Relaxed structures: CaTaNO2

In CaTaNO2, a fraction x of the Ca atoms was replaced by Zn. Every composition used one cell of 10 atoms with 2 of these sites, and the atoms and the lattice relaxed.

CaTaNO2 (I4/mcm), relaxed in mBEEF (VASP):
{"group": "I4/mcm", "cell": {"a": 5.479, "c": 8.137}, "sites": [["Ca", "4b", 0, 0.5, 0.25], ["N", "4a", 0, 0, 0.25], ["O", "8h", 0.182, 0.318, 0.5], ["Ta", "4c", 0, 0, 0]]}

CaZnTa2N2O4 (I-42m), unstable to distortion according to a learned potential, relaxed in mBEEF (VASP):
{"group": "I-42m", "cell": {"a": 5.39, "c": 8.072}, "sites": [["Ca", "2a", 0, 0, 0], ["N", "4c", 0, 0.5, 0], ["O", "8i", 0.1709, 0.1709, 0.2624], ["Ta", "4d", 0, 0.5, 0.25], ["Zn", "2b", 0, 0, 0.5]]}

CaZnTa2N2O4 (I-42m), unstable to distortion according to a learned potential, relaxed in r2SCAN+D3(BJ) (our DFT code):
{"group": "I-42m", "cell": {"a": 5.364, "c": 8.075}, "sites": [["Ca", "2a", 0, 0, 0], ["N", "4c", 0, 0.5, 0], ["O", "8i", 0.1677, 0.1677, 0.2616], ["Ta", "4d", 0, 0.5, 0.25], ["Zn", "2b", 0, 0, 0.5]]}

ZnTaNO2 (I4/mcm), unstable to distortion according to a learned potential, relaxed in mBEEF (VASP):
{"group": "I4/mcm", "cell": {"a": 5.321, "c": 8.016}, "sites": [["N", "4a", 0, 0, 0.25], ["O", "8h", 0.1635, 0.3365, 0.5], ["Ta", "4c", 0, 0, 0], ["Zn", "4b", 0, 0.5, 0.25]]}

ZnTaNO2 (I4/mcm), unstable to distortion according to a learned potential, relaxed in r2SCAN+D3(BJ) (our DFT code):
{"group": "I4/mcm", "cell": {"a": 5.298, "c": 8.04}, "sites": [["N", "4a", 0, 0, 0.25], ["O", "8h", 0.1617, 0.3383, 0.5], ["Ta", "4c", 0, 0, 0], ["Zn", "4b", 0, 0.5, 0.25]]}
